Computed properties of AuCuO4F2 (C2)

The starting structure is that of AuO2F (C222_1), with half of the Au replaced by Cu in one ordered arrangement.

PBE+D3(BJ): plane-wave DFT (VASP), gave the structure
HSE06: hybrid DFT (VASP), at the PBE+D3(BJ) geometry
r2SCAN+D3(BJ): meta-GGA DFT (GPAW), at the PBE+D3(BJ) geometry

Computing times, on virtual CPUs of a shared server
Method | k-points | One run
PBE+D3(BJ) (VASP) | 5×5×6 | not given
r2SCAN+D3(BJ) (GPAW) | 5×5×6 | 5.7 min on 4 CPUs
HSE06 (VASP) | 3×3×4 | not given
One run is the wall time to compute the 8-atom cell from scratch, at fixed geometry with those k-points, plus any analysis of its bands, orbitals and charges, which differs between methods.

The HSE06 k-mesh misses a band edge, which was reached by a step of 0.22 eV along the PBE+D3(BJ) bands.

The crystal is monoclinic (C2). Its primitive cell in JSON:
{"lattice_angstrom": [[3.731, -3.3172, 0.0682], [3.731, 3.3172, 0.0682], [0.0791, 0.0, 4.3044]], "species": ["O", "O", "O", "O", "F", "F", "Cu", "Au"], "fractional": [[0.228, 0.0227, 0.2337], [0.7819, 0.967, 0.7073], [0.9773, 0.772, 0.7663], [0.033, 0.2181, 0.2927], [0.6077, 0.6268, 0.2581], [0.3732, 0.3923, 0.7419], [0.2791, 0.7209, 0.5], [0.7198, 0.2802, 0.0]]}

Property | Method and value
Band gap (eV) | PBE+D3(BJ) gives 0.47, HSE06 gives 1.52, r2SCAN+D3(BJ) gives 0.61
Formation energy (eV/atom) | PBE+D3(BJ) gives −0.476
Volume per atom (Å³) | PBE+D3(BJ) gives 13.31
Bulk modulus (GPa) | PBE+D3(BJ) gives 32

In PBE+D3(BJ) the gap is indirect; the valence edge is mainly O p; the conduction edge is mainly O p and Cu d. The machine-learned potential SevenNet-l3i5+D3(BJ) has no result, as it relaxes the crystal to another structure.

At 0 K, PBE+D3(BJ) finds no imaginary vibration at the zone centre.